Relaxed structures: CoNiSi4

Films of CoNiSi4 with (11-20) faces were cut to different thicknesses. Each has the bulk's composition, and bare surfaces. Indices refer to the conventional cell of the ordered crystal (R-3m). On the cubic axes of the simpler crystal in which Co and Ni aren't told apart, (11-20) is of the type {110}. The in-plane lattice was held at the bulk's, and all atoms relaxed.

CoNiSi4 (R-3m), relaxed in PBEsol (VASP):
{"group": "R-3m", "cell": {"a": 3.769, "c": 18.506}, "sites": [["Co", "3a", 0, 0, 0], ["Ni", "3b", 0, 0, 0.5], ["Si", "6c", 0, 0, 0.123], ["Si", "6c", 0, 0, 0.3732]]}

The (11-20) surface of CoNiSi4 (R-3m), 3.8 Å film, relaxed in PBEsol (VASP):
12
Lattice="6.5413 0.0001 0 -2.1715 6.156 0 0 0 14.8844" pbc="T T F"
Ni 3.271 0 6.409
Co -1.086 3.078 6.446
Si 5.509 0.758 6.57
Si 3.241 2.361 6.569
Si 1.128 3.795 6.569
Si -1.14 5.398 6.57
Si 2.214 0.717 8.315
Si -0.054 2.32 8.315
Si 4.424 3.836 8.315
Si 2.156 5.439 8.315
Co 0 0 8.439
Ni 2.185 3.078 8.475

The (11-20) surface of CoNiSi4 (R-3m), 5.7 Å film, relaxed in PBEsol (VASP):
18
Lattice="6.5413 0.0001 0 -2.1715 6.156 0 0 0 16.7687" pbc="T T F"
Ni 3.271 0 6.531
Si 5.476 0.782 6.52
Si 3.269 2.345 6.472
Co -1.086 3.078 6.518
Si 1.101 3.811 6.472
Si -1.106 5.374 6.52
Co 0 0 8.384
Si 2.162 0.775 8.384
Si -0.029 2.324 8.384
Ni 2.185 3.078 8.384
Si 4.399 3.832 8.384
Si 2.208 5.381 8.384
Ni 3.271 0 10.238
Si 5.476 0.782 10.249
Si -1.106 5.374 10.249
Si 3.269 2.345 10.297
Co -1.086 3.078 10.251
Si 1.101 3.811 10.297

The (11-20) surface of CoNiSi4 (R-3m), 7.5 Å film, relaxed in PBEsol (VASP):
24
Lattice="6.5413 0.0001 0 -2.1715 6.156 0 0 0 18.6531" pbc="T T F"
Ni 3.271 0 6.444
Si 5.529 0.752 6.482
Si 3.227 2.38 6.49
Co -1.086 3.078 6.467
Si 1.143 3.777 6.49
Si -1.159 5.404 6.482
Si 2.155 0.76 8.303
Si -0.042 2.311 8.335
Si 4.412 3.845 8.335
Si 2.215 5.396 8.303
Co 0 0 8.434
Ni 2.185 3.078 8.49
Ni 3.271 0 10.164
Co -1.086 3.078 10.219
Si 5.497 0.767 10.318
Si -1.128 5.389 10.318
Si 3.301 2.318 10.35
Si 1.069 3.838 10.35
Co 0 0 12.186
Si 2.228 0.699 12.163
Si -0.073 2.326 12.171
Ni 2.185 3.078 12.209
Si 4.443 3.83 12.171
Si 2.141 5.458 12.163
